CaY6Se8 (Fm-3m)

The starting structure is a calculated one from the Alexandria database (agm006047764).

r2SCAN: meta-GGA DFT (our DFT code), gave the structure
PBEsol: plane-wave DFT (our DFT code), relaxed for itself
PET-MAD-S 1.6: machine-learned potential, relaxed for itself
HSE06: hybrid DFT (our DFT code), relaxed for itself

Computing times, on virtual CPUs of a shared AMD EPYC server
Method | k-points | One run
r2SCAN (our DFT code) | 5×5×5 | 50 s on 1 CPU
r2SCAN (VASP) | 5×5×5 | not given
PBEsol (our DFT code) | 5×5×5 | 22 s on 1 CPU
r2SCAN+SOC (our DFT code) | 5×5×5 | 74 s on 8 CPUs
TASK (VASP) | 5×5×5 | not given
HSE06 (our DFT code) | 5×5×5 | 80 s on 12 CPUs
PET-MAD-S 1.6 | n/a | under 1 s on 1 CPU
One run is the wall time to compute the 15-atom cell from scratch, at fixed geometry with those k-points, plus any analysis of its bands, orbitals and charges, which differs between methods.

HSE06 tends to make a metal's bands too wide and its moments too large, so a GGA is often nearer to measurement. The density of states is a broadened average over interpolated bands, and can be 20% or more from the value at the Fermi level itself.

Formation energy (eV/atom): r2SCAN gives −2.151, PBEsol gives −1.927, PET-MAD-S 1.6 gives −2.126, HSE06 gives −2.090
Bulk modulus (GPa): PBEsol gives 73, PET-MAD-S 1.6 gives 64, HSE06 gives 71
Density of states within 0.4 eV of E_F (states/eV per atom): r2SCAN gives 0.26, PBEsol gives 0.27, HSE06 gives 0.22
Shear modulus (GPa): PBEsol gives 43, PET-MAD-S 1.6 gives 38, HSE06 gives 43

At 0 K, PBEsol finds no imaginary vibration at the zone centre.

The crystal is cubic (Fm-3m). Its primitive cell in fractional coordinates:
a, b, c = 8.136, 8.136, 8.136 Å; α, β, γ = 60°, 60°, 60°
Ca 0 0 0
Se 0.25 0.25 0.25
Se 0.75 0.75 0.75
Se 0.7469 0.2531 0.2531
Se 0.2531 0.7469 0.7469
Se 0.2531 0.7469 0.2531
Se 0.7469 0.2531 0.7469
Se 0.2531 0.2531 0.7469
Se 0.7469 0.7469 0.2531
Y 0.5 0 0
Y 0.5 0 0.5
Y 0 0.5 0.5
Y 0 0.5 0
Y 0.5 0.5 0
Y 0 0 0.5